Relaxed structures: Sn

The crystal structure of Sn was changed from β-tin to I4/mmm or Immm. The composition was held, and the atoms and the lattice relaxed within each structure's symmetry.

Sn (I4/mmm), started as I4/mmm, relaxed in LDA (CP2K):
{"group": "I4/mmm", "cell": {"a": 3.871, "c": 3.429}, "sites": [["Sn", "2a", 0, 0, 0]]}
